Relaxed structures: InAl4P2As3

In InAl4P2As3, one Al atom in 12 (site 1 of 4) was replaced by Mg, Cd or Sn. All runs used one cell of 30 atoms, in which the atoms and the lattice relaxed.

Mg substituting for Al (site 1 of 4) in InAl4P2As3 (Imm2), 1 in 12, relaxed in r2SCAN:
30
Lattice="4.0023 4.027 0 8.0023 -4.0249 0 -2.0011 -2.0135 -14.3633" pbc="T T T"
Al 1.998 -2.028 -14.089
Al 6.004 -1.997 -14.089
Mg 2.001 2.014 -14.071
P 6.002 0.001 -12.769
P 6.006 -3.921 -12.716
P 1.996 -0.104 -12.716
Al 4.014 -3.999 -11.432
Al 0 0 -11.428
Al 3.988 -0.026 -11.432
P -0.015 -2.026 -10.107
P 4.001 -2.012 -10.073
P 8.018 -1.999 -10.107
Al 1.987 -2.008 -8.785
Al 6.015 -2.017 -8.785
Al 2.001 2.014 -8.783
As 6.01 -4.03 -7.355
As 1.992 0.005 -7.355
As 6.002 0.001 -7.363
Al 0 0 -5.925
Al 4 0.007 -5.939
Al 8.005 -0.005 -5.939
As 4.001 -2.012 -4.549
As 7.985 -2.012 -4.524
As 4.02 2.015 -4.524
In 2.001 2.014 -2.853
In 5.977 -2.01 -2.83
In 6.028 2.012 -2.83
As 2.075 0.004 -1.233
As 6.002 0.001 -1.164
As 9.929 -0.002 -1.233

Mg substituting for Al (site 1 of 4) in InAl4P2As3 (Imm2), 1 in 12, relaxed in PBEsol:
30
Lattice="3.9957 4.0215 0 7.9895 -4.0196 0 -1.9979 -2.0107 -14.3283" pbc="T T T"
Al 1.994 -2.027 -14.057
Al 5.996 -1.993 -14.057
Mg 1.998 2.011 -14.023
P 5.997 -3.913 -12.685
P 1.993 -0.106 -12.685
P 5.993 0.001 -12.739
Al 4.006 -3.991 -11.406
Al 0 0 -11.398
Al 3.983 -0.028 -11.406
P -0.016 -2.025 -10.088
P 3.995 -2.01 -10.051
P 8.006 -1.995 -10.088
Al 1.982 -2.004 -8.769
Al 6.008 -2.016 -8.769
Al 1.998 2.011 -8.766
As 6.002 -4.025 -7.339
As 1.987 0.006 -7.339
As 5.993 0.001 -7.348
Al 0 0 -5.906
Al 3.993 0.008 -5.924
Al 7.992 -0.006 -5.924
As 3.995 -2.01 -4.532
As 7.97 -2.009 -4.504
As 4.015 2.011 -4.504
In 5.965 -2.008 -2.821
In 1.998 2.011 -2.847
In 6.02 2.01 -2.821
As 2.064 0.006 -1.23
As 5.993 0.001 -1.164
As 9.921 -0.004 -1.23

Cd substituting for Al (site 1 of 4) in InAl4P2As3 (Imm2), 1 in 12, relaxed in r2SCAN:
30
Lattice="4.0028 4.0346 0 8.0018 -4.0307 0 -2.0014 -2.0173 -14.3779" pbc="T T T"
Al 2.001 -2.036 -14.103
Al 6.001 -1.994 -14.103
Cd 2.001 2.017 -14.07
P 6.002 0.002 -12.78
P 6.006 -3.905 -12.71
P 1.996 -0.126 -12.71
Al 4.008 -4.005 -11.434
Al 0 0 -11.424
Al 3.993 -0.026 -11.434
P -0.017 -2.031 -10.113
P 4.001 -2.015 -10.078
P 8.018 -1.999 -10.113
Al 1.986 -2.01 -8.788
Al 6.016 -2.02 -8.788
Al 2.001 2.017 -8.787
As 6.01 -4.037 -7.363
As 1.992 0.006 -7.363
As 6.002 0.002 -7.37
Al 0 0 -5.933
Al 3.999 0.006 -5.947
Al 8.005 -0.002 -5.947
As 4.001 -2.015 -4.559
As 7.98 -2.015 -4.536
As 4.025 2.019 -4.536
In 2.001 2.017 -2.875
In 5.977 -2.005 -2.84
In 6.028 2.009 -2.84
As 2.103 0.007 -1.261
As 9.902 -0.003 -1.261
As 6.002 0.002 -1.17

Cd substituting for Al (site 1 of 4) in InAl4P2As3 (Imm2), 1 in 12, relaxed in PBEsol:
30
Lattice="3.9972 4.0234 0 7.9899 -4.019 0 -1.9986 -2.0117 -14.3424" pbc="T T T"
Al 1.996 -2.029 -14.071
Al 5.994 -1.99 -14.071
Cd 1.999 2.012 -14.024
P 5.994 0.002 -12.75
P 5.997 -3.903 -12.683
P 1.993 -0.116 -12.683
Al 4.001 -3.993 -11.41
Al 0 0 -11.398
Al 3.989 -0.026 -11.41
P -0.017 -2.026 -10.095
P 3.995 -2.009 -10.059
P 8.006 -1.993 -10.095
Al 1.982 -2.003 -8.774
Al 6.008 -2.016 -8.774
Al 1.999 2.012 -8.771
As 5.994 0.002 -7.356
As 6.002 -4.025 -7.346
As 1.988 0.007 -7.346
Al 0 0 -5.914
Al 3.994 0.008 -5.932
Al 7.993 -0.003 -5.932
As 3.995 -2.009 -4.54
As 7.967 -2.008 -4.514
As 4.02 2.013 -4.514
In 1.999 2.012 -2.866
In 5.966 -2.003 -2.831
In 6.021 2.007 -2.831
As 2.079 0.009 -1.246
As 5.994 0.002 -1.169
As 9.908 -0.005 -1.246

Sn substituting for Al (site 1 of 4) in InAl4P2As3 (Imm2), 1 in 12, relaxed in r2SCAN:
30
Lattice="4.0327 4.0588 0 8.0664 -4.0597 0 -2.0164 -2.0294 -14.2641" pbc="T T T"
Al 2.045 -2.083 -13.998
Al 6.021 -1.977 -13.998
Sn 2.016 2.029 -13.991
P 6.05 0 -12.666
P 6.05 -3.88 -12.586
P 2.016 -0.18 -12.586
Al 4.017 -4.03 -11.32
Al 0 0 -11.299
Al 4.05 -0.03 -11.32
P -0.016 -2.044 -10.032
P 4.033 -2.03 -9.995
P 8.082 -2.016 -10.032
Al 2.003 -2.025 -8.706
Al 6.063 -2.034 -8.706
Al 2.016 2.029 -8.706
As 6.059 -4.065 -7.304
As 2.008 0.005 -7.304
As 6.05 0 -7.306
Al 0 0 -5.889
Al 4.027 0 -5.898
Al 8.072 -0.001 -5.898
As 4.033 -2.03 -4.515
As 8.048 -2.032 -4.505
As 4.052 2.031 -4.505
In 6.036 -1.99 -2.851
In 2.016 2.029 -2.894
In 6.063 1.989 -2.851
As 2.153 -0.001 -1.266
As 9.947 0 -1.266
As 6.05 0 -1.159

Sn substituting for Al (site 1 of 4) in InAl4P2As3 (Imm2), 1 in 12, relaxed in PBEsol:
30
Lattice="4.0288 4.0493 0 8.0516 -4.0433 0 -2.0144 -2.0246 -14.2284" pbc="T T T"
Al 2.043 -2.071 -13.957
Al 6.009 -1.973 -13.957
Sn 2.014 2.025 -13.959
P 6.037 -3.887 -12.558
P 2.014 -0.156 -12.558
P 6.04 0.003 -12.633
Al 4.004 -4.022 -11.293
Al 0 0 -11.271
Al 4.048 -0.021 -11.293
P -0.014 -2.036 -10.009
P 4.026 -2.022 -9.979
P 8.065 -2.007 -10.009
Al 2.001 -2.019 -8.69
Al 6.051 -2.024 -8.69
Al 2.014 2.025 -8.689
As 6.045 -4.049 -7.288
As 2.007 0.005 -7.288
As 6.04 0.003 -7.289
Al 0 0 -5.875
Al 4.022 0.002 -5.88
Al 8.058 0.004 -5.88
As 4.026 -2.022 -4.493
As 8.034 -2.022 -4.487
As 4.047 2.028 -4.487
In 2.014 2.025 -2.889
In 6.028 -1.981 -2.844
In 6.053 1.987 -2.844
As 2.146 0.001 -1.26
As 9.934 0.005 -1.26
As 6.04 0.003 -1.159
